ZnThBr6 (C2/m)

ZnThBr6 was built from CaThI6 (C2/m) by replacing I by Br, then replacing Ca by Zn.

Method
Structure relaxed by r2SCAN+D3(BJ) in our DFT code. Relaxed separately: the hybrid HSE06+D3(BJ) (our DFT code) and rVV10 (our DFT code).

Computing times, on virtual CPUs of a shared AMD EPYC server
Method | k-points | One run
r2SCAN+D3(BJ) (our DFT code) | 4×4×4 | 42 s on 1 CPU
rVV10 (our DFT code) | 4×4×4 | 22 s on 1 CPU
r2SCAN+rVV10 (VASP) | 4×4×4 | not given
TASK (VASP) | 4×4×4 | not given
DD-RSH-CAM (our DFT code) | 2×2×2 | 42 s on 1 CPU
HSE06+D3(BJ) (our DFT code) | 3×3×3 | 46 s on 1 CPU
One run is the wall time to compute the 8-atom cell from scratch, at fixed geometry with those k-points, plus any analysis of its bands, orbitals and charges, which differs between methods. One run of DD-RSH-CAM (our DFT code) leaves out the run for its permittivity. Semilocal runs correct the energies, forces and stresses of HSE06+D3(BJ) (our DFT code) for a coarse k-mesh, and a single run's time leaves them out.

Spin-orbit coupling is left out of the properties listed below, though the crystal holds Th. The formation energy's elemental references include the Br2 molecule. HSE06+D3(BJ) (our DFT code): In tests on layered crystals, this functional made a layer's own lattice about 1% too small, and put the layers about 3% too close. The HSE06+D3(BJ) k-mesh is coarse, which can put its gap about 0.05 eV off.

Structure
The crystal is monoclinic (C2/m). Its primitive cell in POSCAR format:
ZnThBr6
1.0
3.3898 -5.8634 -0.0149
3.3898 5.8634 -0.0149
-2.1389 0 6.4194
Zn Br Th
1 6 1
Direct
0 0 0
0.2495 0.2495 0.7587
0.7505 0.7505 0.2413
0.9371 0.616 0.7691
0.0629 0.384 0.2309
0.384 0.0629 0.2309
0.616 0.9371 0.7691
0.5 0.5 0.5

Properties
Property | Method and value
Band gap (eV) | r2SCAN+D3(BJ) gives 3.21, HSE06+D3(BJ) gives 3.90, rVV10 gives 2.36
Formation energy (eV/atom) | r2SCAN+D3(BJ) gives −1.735, rVV10 gives −1.620
Volume per atom (Å³) | r2SCAN+D3(BJ) gives 31.85, HSE06+D3(BJ) gives 30.67, rVV10 gives 32.03
Bulk modulus (GPa) | HSE06+D3(BJ) gives 21, rVV10 gives 21

In r2SCAN+D3(BJ) the gap is indirect; the valence edge is mainly Br p; the conduction edge is mainly Zn s and Th d. The hybrid DD-RSH-CAM in our DFT code disagrees on the band gap, giving 5.01 eV.

Stability
At 0 K, r2SCAN+D3(BJ) finds no imaginary vibration at the zone centre.